Relaxed structures: MgGeO3

The amount of Pb in MgGeO3 was varied, by putting it in place of one Mg atom (site 1 of 2) in cells of 60, 40 and 20 atoms. In each cell the atoms and the lattice relaxed.

MgGeO3 (C2/c), relaxed in r2SCAN+rVV10+SOC:
{"group": "C2/c", "cell": {"a": 9.568, "b": 8.893, "c": 5.149, "beta": 100.65}, "sites": [["Ge", "8f", 0.1994, 0.405, 0.7903], ["Mg", "4e", 0, 0.092, 0.75], ["Mg", "4e", 0, 0.2697, 0.25], ["O", "8f", 0.116, 0.0903, 0.1303], ["O", "8f", 0.1176, 0.2557, 0.6176], ["O", "8f", 0.1381, 0.4298, 0.0991]]}

Pb substituting for Mg (site 1 of 2) in MgGeO3 (C2/c), 8.33% Pb, relaxed in HSE06:
{"group": "C2", "cell": {"a": 15.597, "b": 9.155, "c": 10.091, "beta": 108.56}, "sites": [["Ge", "4c", 0.0572, 0.3251, 0.3612], ["Ge", "4c", 0.0572, 0.9972, 0.8517], ["Ge", "4c", 0.1126, 0.8224, 0.3139], ["Ge", "4c", 0.1137, 0.5181, 0.8101], ["Ge", "4c", 0.2206, 0.5104, 0.5202], ["Ge", "4c", 0.2219, 0.8214, 0.0242], ["Mg", "2a", 0, 0.6903, 0], ["Mg", "2b", 0, 0.0098, 0.5], ["Mg", "2b", 0, 0.6533, 0.5], ["Mg", "4c", 0.1653, 0.1825, 0.6657], ["Mg", "4c", 0.1676, 0.8233, 0.664], ["Mg", "4c", 0.1705, 0.5172, 0.1698], ["Mg", "4c", 0.1739, 0.1443, 0.1712], ["O", "4c", 0.0631, 0.3534, 0.7177], ["O", "4c", 0.0643, 0.9802, 0.2088], ["O", "4c", 0.0777, 0.8272, 0.4616], ["O", "4c", 0.0805, 0.1777, 0.4708], ["O", "4c", 0.0848, 0.6608, 0.6959], ["O", "4c", 0.0849, 0.6754, 0.2036], ["O", "4c", 0.0882, 0.5362, 0.9641], ["O", "4c", 0.0897, 0.0025, 0.7022], ["O", "4c", 0.0952, 0.1345, 0.9703], ["O", "4c", 0.0996, 0.4849, 0.4645], ["O", "4c", 0.1003, 0.84, 0.9576], ["O", "4c", 0.107, 0.3249, 0.2305], ["O", "4c", 0.2333, 0.8509, 0.3768], ["O", "4c", 0.2339, 0.4813, 0.8699], ["O", "4c", 0.2429, 0.0106, 0.626], ["O", "4c", 0.2447, 0.3262, 0.1254], ["O", "4c", 0.2464, 0.6562, 0.6308], ["O", "4c", 0.2479, 0.1789, 0.8611], ["Pb", "2a", 0, 0.319, 0]]}

Pb substituting for Mg (site 1 of 2) in MgGeO3 (C2/c), 8.33% Pb, relaxed in PBEsol:
{"group": "C2", "cell": {"a": 15.517, "b": 9.132, "c": 10.116, "beta": 108.19}, "sites": [["Ge", "4c", 0.0561, 0.3245, 0.3611], ["Ge", "4c", 0.0565, 0.9983, 0.8511], ["Ge", "4c", 0.1133, 0.8215, 0.3141], ["Ge", "4c", 0.1146, 0.5188, 0.8101], ["Ge", "4c", 0.22, 0.511, 0.5196], ["Ge", "4c", 0.2214, 0.8202, 0.0231], ["Mg", "2a", 0, 0.6924, 0], ["Mg", "2b", 0, 0.0087, 0.5], ["Mg", "2b", 0, 0.6505, 0.5], ["Mg", "4c", 0.165, 0.1872, 0.6661], ["Mg", "4c", 0.1679, 0.8242, 0.6641], ["Mg", "4c", 0.1706, 0.5156, 0.1698], ["Mg", "4c", 0.172, 0.1408, 0.1718], ["O", "4c", 0.0659, 0.3509, 0.7169], ["O", "4c", 0.0668, 0.9825, 0.2087], ["O", "4c", 0.0778, 0.8272, 0.4623], ["O", "4c", 0.081, 0.176, 0.4705], ["O", "4c", 0.0843, 0.6625, 0.696], ["O", "4c", 0.0844, 0.674, 0.2032], ["O", "4c", 0.0884, 0.5361, 0.9646], ["O", "4c", 0.0895, 0.003, 0.701], ["O", "4c", 0.0957, 0.1365, 0.9694], ["O", "4c", 0.0973, 0.487, 0.4643], ["O", "4c", 0.0984, 0.8386, 0.9569], ["O", "4c", 0.1066, 0.3254, 0.2296], ["O", "4c", 0.2357, 0.8485, 0.3771], ["O", "4c", 0.2361, 0.4823, 0.87], ["O", "4c", 0.2427, 0.0106, 0.627], ["O", "4c", 0.2442, 0.3261, 0.1268], ["O", "4c", 0.2473, 0.6573, 0.6308], ["O", "4c", 0.2475, 0.1772, 0.8616], ["Pb", "2a", 0, 0.3208, 0]]}

Pb substituting for Mg (site 1 of 2) in MgGeO3 (C2/c), 8.33% Pb, relaxed in r2SCAN:
{"group": "C2", "cell": {"a": 15.499, "b": 9.118, "c": 10.099, "beta": 108.28}, "sites": [["Ge", "4c", 0.0561, 0.3247, 0.3611], ["Ge", "4c", 0.0562, 0.9978, 0.8512], ["Ge", "4c", 0.1135, 0.8218, 0.3142], ["Ge", "4c", 0.1147, 0.5185, 0.8102], ["Ge", "4c", 0.2198, 0.5107, 0.5196], ["Ge", "4c", 0.2211, 0.8208, 0.0234], ["Mg", "2a", 0, 0.6916, 0], ["Mg", "2b", 0, 0.0088, 0.5], ["Mg", "2b", 0, 0.6514, 0.5], ["Mg", "4c", 0.165, 0.1857, 0.6661], ["Mg", "4c", 0.1678, 0.8242, 0.6641], ["Mg", "4c", 0.1708, 0.516, 0.1698], ["Mg", "4c", 0.1726, 0.1419, 0.172], ["O", "4c", 0.0653, 0.3515, 0.7175], ["O", "4c", 0.0666, 0.982, 0.2091], ["O", "4c", 0.0781, 0.8273, 0.4618], ["O", "4c", 0.0808, 0.1767, 0.4705], ["O", "4c", 0.0846, 0.6617, 0.6961], ["O", "4c", 0.0848, 0.6746, 0.2036], ["O", "4c", 0.0888, 0.5366, 0.9642], ["O", "4c", 0.0892, 0.0028, 0.7017], ["O", "4c", 0.0956, 0.135, 0.9699], ["O", "4c", 0.0976, 0.4863, 0.4641], ["O", "4c", 0.0985, 0.8391, 0.957], ["O", "4c", 0.1067, 0.3254, 0.2305], ["O", "4c", 0.2354, 0.8491, 0.3773], ["O", "4c", 0.2357, 0.4821, 0.87], ["O", "4c", 0.243, 0.0105, 0.6265], ["O", "4c", 0.2446, 0.3263, 0.1261], ["O", "4c", 0.2468, 0.6567, 0.6305], ["O", "4c", 0.2478, 0.1781, 0.8616], ["Pb", "2a", 0, 0.3203, 0]]}

Pb substituting for Mg (site 1 of 2) in MgGeO3 (C2/c), 8.33% Pb, relaxed in r2SCAN+rVV10+SOC:
{"group": "C2", "cell": {"a": 15.412, "b": 9.073, "c": 10.083, "beta": 108.12}, "sites": [["Ge", "4c", 0.0556, 0.3243, 0.3611], ["Ge", "4c", 0.0557, 0.9983, 0.851], ["Ge", "4c", 0.114, 0.8214, 0.3142], ["Ge", "4c", 0.1152, 0.5188, 0.81], ["Ge", "4c", 0.2194, 0.5108, 0.5194], ["Ge", "4c", 0.2208, 0.8204, 0.0233], ["Mg", "2a", 0, 0.6916, 0], ["Mg", "2b", 0, 0.0081, 0.5], ["Mg", "2b", 0, 0.651, 0.5], ["Mg", "4c", 0.1649, 0.1867, 0.6662], ["Mg", "4c", 0.1678, 0.8248, 0.6641], ["Mg", "4c", 0.1708, 0.515, 0.1697], ["Mg", "4c", 0.1721, 0.1414, 0.1724], ["O", "4c", 0.0664, 0.3506, 0.7172], ["O", "4c", 0.0677, 0.9829, 0.2091], ["O", "4c", 0.0784, 0.8274, 0.4619], ["O", "4c", 0.0811, 0.1757, 0.4703], ["O", "4c", 0.0843, 0.6626, 0.6962], ["O", "4c", 0.0844, 0.6737, 0.2036], ["O", "4c", 0.0889, 0.003, 0.7015], ["O", "4c", 0.0895, 0.5371, 0.9644], ["O", "4c", 0.0958, 0.136, 0.9697], ["O", "4c", 0.0967, 0.4868, 0.464], ["O", "4c", 0.0976, 0.8391, 0.9572], ["O", "4c", 0.1065, 0.3255, 0.2304], ["O", "4c", 0.2365, 0.8482, 0.3774], ["O", "4c", 0.2367, 0.4824, 0.8698], ["O", "4c", 0.2431, 0.0103, 0.6267], ["O", "4c", 0.2448, 0.3263, 0.1264], ["O", "4c", 0.2471, 0.6574, 0.6303], ["O", "4c", 0.2475, 0.1773, 0.8617], ["Pb", "2a", 0, 0.3209, 0]]}

Pb substituting for Mg (site 1 of 2) in MgGeO3 (C2/c), 12.5% Pb, relaxed in HSE06:
{"group": "C2", "cell": {"a": 12.821, "b": 9.24, "c": 9.799, "beta": 126.65}, "sites": [["Ge", "4c", 0.0139, 0.2923, 0.3082], ["Ge", "4c", 0.0192, 0.7765, 0.8212], ["Ge", "4c", 0.234, 0.4704, 0.931], ["Ge", "4c", 0.2402, 0.9659, 0.4394], ["Mg", "2a", 0, 0.1129, 0], ["Mg", "2a", 0, 0.4682, 0], ["Mg", "2b", 0, 0.6033, 0.5], ["Mg", "4c", 0.24, 0.6435, 0.2335], ["Mg", "4c", 0.2454, 0.2742, 0.2442], ["O", "4c", 0.0557, 0.2858, 0.1685], ["O", "4c", 0.0627, 0.635, 0.1723], ["O", "4c", 0.0699, 0.7568, 0.6934], ["O", "4c", 0.0801, 0.4499, 0.7247], ["O", "4c", 0.082, 0.9359, 0.2399], ["O", "4c", 0.0824, 0.1548, 0.7092], ["O", "4c", 0.1613, 0.3094, 0.5209], ["O", "4c", 0.1672, 0.8133, 0.0307], ["O", "4c", 0.1793, 0.1115, 0.0683], ["O", "4c", 0.1852, 0.6145, 0.5715], ["O", "4c", 0.1931, 0.4653, 0.072], ["O", "4c", 0.2226, 0.9656, 0.6018], ["Pb", "2b", 0, 0.9744, 0.5]]}

Pb substituting for Mg (site 1 of 2) in MgGeO3 (C2/c), 12.5% Pb, relaxed in PBEsol:
{"group": "C2", "cell": {"a": 12.91, "b": 9.206, "c": 9.746, "beta": 127.07}, "sites": [["Ge", "4c", 0.0165, 0.2906, 0.311], ["Ge", "4c", 0.021, 0.7764, 0.8247], ["Ge", "4c", 0.2318, 0.4716, 0.9295], ["Ge", "4c", 0.2378, 0.9671, 0.4346], ["Mg", "2a", 0, 0.104, 0], ["Mg", "2a", 0, 0.4675, 0], ["Mg", "2b", 0, 0.6001, 0.5], ["Mg", "4c", 0.2426, 0.6486, 0.2397], ["Mg", "4c", 0.2448, 0.2762, 0.2426], ["O", "4c", 0.0567, 0.2847, 0.1686], ["O", "4c", 0.0641, 0.6343, 0.1744], ["O", "4c", 0.0706, 0.7568, 0.6944], ["O", "4c", 0.0757, 0.4515, 0.7187], ["O", "4c", 0.0774, 0.9405, 0.2298], ["O", "4c", 0.0814, 0.1529, 0.7091], ["O", "4c", 0.1664, 0.306, 0.5294], ["O", "4c", 0.1713, 0.8117, 0.0376], ["O", "4c", 0.1792, 0.1127, 0.0666], ["O", "4c", 0.1847, 0.6161, 0.5716], ["O", "4c", 0.1927, 0.4654, 0.0738], ["O", "4c", 0.2211, 0.9654, 0.5996], ["Pb", "2b", 0, 0.9714, 0.5]]}

Pb substituting for Mg (site 1 of 2) in MgGeO3 (C2/c), 12.5% Pb, relaxed in r2SCAN:
{"group": "C2", "cell": {"a": 12.877, "b": 9.198, "c": 9.741, "beta": 127.04}, "sites": [["Ge", "4c", 0.0163, 0.2912, 0.3111], ["Ge", "4c", 0.021, 0.7764, 0.8246], ["Ge", "4c", 0.232, 0.4711, 0.9291], ["Ge", "4c", 0.238, 0.9668, 0.4351], ["Mg", "2a", 0, 0.1064, 0], ["Mg", "2a", 0, 0.4676, 0], ["Mg", "2b", 0, 0.6011, 0.5], ["Mg", "4c", 0.2419, 0.6474, 0.2385], ["Mg", "4c", 0.2448, 0.2758, 0.2427], ["O", "4c", 0.0565, 0.285, 0.1693], ["O", "4c", 0.0634, 0.6349, 0.1735], ["O", "4c", 0.0709, 0.7561, 0.6955], ["O", "4c", 0.0764, 0.4509, 0.7197], ["O", "4c", 0.078, 0.9393, 0.232], ["O", "4c", 0.0816, 0.1544, 0.7087], ["O", "4c", 0.1658, 0.3069, 0.5279], ["O", "4c", 0.1707, 0.8122, 0.0365], ["O", "4c", 0.1794, 0.1118, 0.0672], ["O", "4c", 0.1852, 0.6154, 0.5718], ["O", "4c", 0.1928, 0.4653, 0.0726], ["O", "4c", 0.2218, 0.9655, 0.5996], ["Pb", "2b", 0, 0.972, 0.5]]}

Pb substituting for Mg (site 1 of 2) in MgGeO3 (C2/c), 12.5% Pb, relaxed in r2SCAN+rVV10+SOC:
{"group": "C2", "cell": {"a": 12.875, "b": 9.146, "c": 9.693, "beta": 127.21}, "sites": [["Ge", "4c", 0.0173, 0.2907, 0.3124], ["Ge", "4c", 0.0217, 0.7762, 0.8261], ["Ge", "4c", 0.2313, 0.4716, 0.9282], ["Ge", "4c", 0.2371, 0.9673, 0.4331], ["Mg", "2a", 0, 0.1043, 0], ["Mg", "2a", 0, 0.4669, 0], ["Mg", "2b", 0, 0.6008, 0.5], ["Mg", "4c", 0.2425, 0.6483, 0.2402], ["Mg", "4c", 0.2447, 0.277, 0.2424], ["O", "4c", 0.057, 0.2848, 0.1699], ["O", "4c", 0.0638, 0.6341, 0.1744], ["O", "4c", 0.0717, 0.7556, 0.697], ["O", "4c", 0.0751, 0.4512, 0.7173], ["O", "4c", 0.0764, 0.9407, 0.2286], ["O", "4c", 0.0814, 0.1535, 0.7089], ["O", "4c", 0.1675, 0.3058, 0.5309], ["O", "4c", 0.172, 0.8118, 0.0393], ["O", "4c", 0.1792, 0.1126, 0.0665], ["O", "4c", 0.185, 0.6165, 0.5714], ["O", "4c", 0.1925, 0.4652, 0.0726], ["O", "4c", 0.2213, 0.9654, 0.5987], ["Pb", "2b", 0, 0.9713, 0.5]]}

Pb substituting for Mg (site 1 of 2) in MgGeO3 (C2/c), 25% Pb, relaxed in HSE06:
20
Lattice="-1.0367 0 5.1714 4.9611 -4.8242 -0.0278 4.9611 4.8242 -0.0278" pbc="T T T"
O 6.253 -0.558 0.355
O 5.923 2.229 0.542
O 1.026 0.914 1.028
Ge 2.756 0.898 1.181
Mg 4.702 -2.185 1.265
Ge 6.648 0.898 1.349
Mg 4.702 3.717 1.265
O 8.378 0.914 1.502
O 3.481 2.229 1.989
O 3.151 -0.558 2.175
O 5.994 0.654 3.02
O 5.459 -2.067 3.062
O 0.573 -1.168 3.179
Ge 2.205 -0.845 3.685
Pb 4.184 -3.881 3.851
Mg 4.184 2.237 3.851
Ge 6.162 -0.845 4.016
O 7.794 -1.168 4.522
O 2.908 -2.067 4.639
O 2.373 0.654 4.681

Pb substituting for Mg (site 1 of 2) in MgGeO3 (C2/c), 25% Pb, relaxed in PBEsol:
20
Lattice="-0.9541 0 5.1648 4.9056 -4.7796 0.0406 4.9056 4.7796 0.0406" pbc="T T T"
O 6.127 -0.586 0.504
O 5.875 2.228 0.622
O 1.026 0.877 1.028
Ge 2.768 0.902 1.185
Mg 4.667 -2.089 1.332
Mg 4.667 3.742 1.332
Ge 6.566 0.902 1.478
O 8.309 0.877 1.636
O 3.459 2.228 2.041
O 3.207 -0.586 2.159
O 5.467 -2.063 3.134
O 0.611 -1.159 3.183
O 5.89 0.693 3.171
Ge 2.252 -0.845 3.692
Pb 4.19 -3.874 3.914
Mg 4.19 2.128 3.914
Ge 6.128 -0.845 4.136
O 7.769 -1.159 4.646
O 2.913 -2.063 4.694
O 2.49 0.693 4.657

Pb substituting for Mg (site 1 of 2) in MgGeO3 (C2/c), 25% Pb, relaxed in r2SCAN:
20
Lattice="-0.9599 0 5.152 4.9079 -4.7855 0.0354 4.9079 4.7855 0.0354" pbc="T T T"
O 6.14 -0.579 0.494
O 5.874 2.22 0.617
O 1.034 0.886 1.033
Ge 2.767 0.9 1.181
Mg 4.668 -2.093 1.323
Mg 4.668 3.732 1.323
Ge 6.569 0.9 1.465
O 8.302 0.886 1.614
O 3.462 2.22 2.03
O 3.196 -0.579 2.153
O 5.454 -2.05 3.126
O 0.619 -1.171 3.171
O 5.905 0.68 3.15
Ge 2.249 -0.845 3.679
Pb 4.188 -3.87 3.899
Mg 4.188 2.147 3.899
Ge 6.127 -0.845 4.12
O 7.757 -1.171 4.627
O 2.471 0.68 4.648
O 2.922 -2.05 4.673

Pb substituting for Mg (site 1 of 2) in MgGeO3 (C2/c), 25% Pb, relaxed in r2SCAN+rVV10+SOC:
20
Lattice="-0.9346 0 5.1387 4.8792 -4.7532 0.054 4.8792 4.7532 0.054" pbc="T T T"
O 6.087 -0.581 0.532
O 5.848 2.217 0.635
O 1.033 0.876 1.031
Ge 2.765 0.9 1.18
Mg 4.646 -2.075 1.339
Mg 4.646 3.728 1.339
Ge 6.526 0.9 1.498
O 8.258 0.876 1.647
O 3.443 2.217 2.042
O 3.204 -0.581 2.145
O 5.438 -2.044 3.139
O 0.635 -1.171 3.159
O 5.861 0.685 3.182
Ge 2.258 -0.843 3.671
Pb 4.178 -3.849 3.908
Mg 4.178 2.118 3.908
Ge 6.099 -0.843 4.145
O 2.495 0.685 4.634
O 2.918 -2.044 4.677
O 7.722 -1.171 4.657
